Trigonal SbAlP2 from first principles

SbAlP2 was modelled from InAlAs2 (R3m; itself made from AlAs by substitution) by replacing As by P, then replacing In by Sb.

Structure relaxed by PBEsol in the program VASP. Relaxed separately: the machine-learned potential PET-MAD-S 1.6, MS2 (VASP) and PBE+D3 (Quantum ESPRESSO).

Computing times, on virtual CPUs of a shared server
Method | k-points | One run
PBEsol (VASP) | 10×10×10 | not given
PBE+D3 (Quantum ESPRESSO) | 10×10×10 | 2.3 min on 6 CPUs
MS2 (VASP) | 10×10×10 | not given
PET-MAD-S 1.6 | n/a | under 1 s on 1 CPU
One run is the wall time to compute the 4-atom cell from scratch, at fixed geometry with those k-points, plus any analysis of its bands, orbitals and charges, which differs between methods.

The cell's proportions changed by 26% as it relaxed. A machine-learned potential finds that this structure, once disturbed, distorts and gains at least 87 meV per atom. The density of states is a broadened average over interpolated bands, and can be 20% or more from the value at the Fermi level itself. The formation energy's elemental references include orthorhombic P.

data_SbAlP2
_symmetry_space_group_name_H-M 'R3m'
_symmetry_Int_Tables_number 160
_cell_length_a 3.842
_cell_length_b 3.842
_cell_length_c 23.788
_cell_angle_alpha 90
_cell_angle_beta 90
_cell_angle_gamma 120
loop_
_atom_site_label
_atom_site_fract_x
_atom_site_fract_y
_atom_site_fract_z
Al1 0 0 0.003
P1 0 0 0.6432
P2 0 0 0.1061
Sb1 0 0 0.4976

At 0 K, PBEsol finds no imaginary vibration at the zone centre, though local-orbital LDA in the program SIESTA finds it unstable against strain.

Property | PBEsol | PET-MAD-S 1.6 | MS2 | PBE+D3
Formation energy (eV/atom) | −0.025 | −0.154 | n/a | −0.078
Volume per atom (Å³) | 25.35 | 26.67 | 26.41 | 25.53
Density of states at E_F (states/eV per atom) | 0.15 | n/a | 0.06 | 0.15
Highest phonon at Γ (cm⁻¹) | 477 | 503 | n/a | n/a

It has no band gap in PBEsol.